Relaxed structures: MgCdZn2O4

One point defect at a time was put into MgCdZn2O4: O vacancy (next to 4 Zn); O vacancy (next to 1 Mg and 3 Zn); Cd interstitial. The perfect cell has 32 atoms. Its lattice was held, and the atoms relaxed.

A neutral O vacancy (next to 4 Zn) in MgCdZn2O4 (P3m1), 32-atom cell, relaxed in PBEsol (Quantum ESPRESSO):
{"group": "P3m1", "cell": {"a": 6.609, "c": 10.844}, "sites": [["Cd", "1a", 0, 0, 0.7577], ["Cd", "3d", 0.0058, 0.5029, 0.7537], ["Mg", "1c", "2/3", "1/3", 0.0098], ["Mg", "3d", 0.1657, 0.3314, 0.0155], ["O", "1a", 0, 0, 0.959], ["O", "1c", "2/3", "1/3", 0.1922], ["O", "1c", "2/3", "1/3", 0.6693], ["O", "3d", 0.0022, 0.5011, 0.9589], ["O", "3d", 0.1632, 0.3264, 0.1988], ["O", "3d", 0.1639, 0.3278, 0.6601], ["O", "3d", 0.5, 0.0001, 0.4325], ["Zn", "1a", 0, 0, 0.2798], ["Zn", "1c", "2/3", "1/3", 0.4891], ["Zn", "3d", 0.1603, 0.3206, 0.4803], ["Zn", "3d", 0.5006, 0.0013, 0.2505]]}

A neutral O vacancy (next to 1 Mg and 3 Zn) in MgCdZn2O4 (P3m1), 32-atom cell, relaxed in PBEsol (Quantum ESPRESSO):
{"group": "P3m1", "cell": {"a": 6.609, "c": 10.844}, "sites": [["Cd", "1b", "1/3", "2/3", 0.7556], ["Cd", "3d", 0.334, 0.167, 0.7572], ["Mg", "1a", 0, 0, 0.0135], ["Mg", "3d", 0.0008, 0.5004, 0.0143], ["O", "1a", 0, 0, 0.6672], ["O", "1b", "1/3", "2/3", 0.4327], ["O", "1b", "1/3", "2/3", 0.9599], ["O", "3d", 0.3317, 0.1659, 0.4302], ["O", "3d", 0.3318, 0.1659, 0.9619], ["O", "3d", 0.5005, 0.001, 0.6656], ["O", "3d", 0.5009, 0.0019, 0.1962], ["Zn", "1a", 0, 0, 0.4875], ["Zn", "1b", "1/3", "2/3", 0.2514], ["Zn", "3d", 0.3168, 0.1584, 0.2488], ["Zn", "3d", 0.5003, 0.0007, 0.4852]]}

A neutral Cd interstitial in MgCdZn2O4 (P3m1), 32-atom cell, relaxed in PBEsol (Quantum ESPRESSO):
33
Lattice="6.6092 0 0 -3.3046 5.7238 0 0 0 10.844" pbc="T T T"
Mg -0.094 1.863 0.185
Mg 3.274 1.884 0.167
Mg -1.734 4.708 0.279
Mg 1.593 4.722 0.282
O -0.14 1.923 2.149
O 3.352 1.893 2.124
O -1.716 4.711 2.235
O 1.626 4.71 2.301
Zn 1.62 2.674 2.511
Zn 3.192 0.037 2.694
Zn 0.018 0.053 2.686
Zn 4.874 2.851 2.923
O 1.683 2.582 4.476
Zn 1.647 4.526 4.488
O -0.027 5.555 4.644
O -0.032 0.069 4.656
O 4.893 2.905 4.911
Zn 0.089 2.006 5.318
Zn -1.691 4.938 5.44
Zn 3.105 2.824 5.805
Cd 4.588 0.643 6.217
O 2.054 4.283 6.628
O -0.135 1.774 7.262
O -1.65 4.94 7.4
O 3.233 1.866 7.577
Cd -1.634 2.982 8.324
Cd 1.435 2.963 8.327
Cd 3.079 5.525 8.335
Cd 0.115 5.527 8.544
O 4.903 2.846 10.487
O 1.585 2.806 10.6
O 3.246 5.668 10.59
O -0.087 5.678 10.737
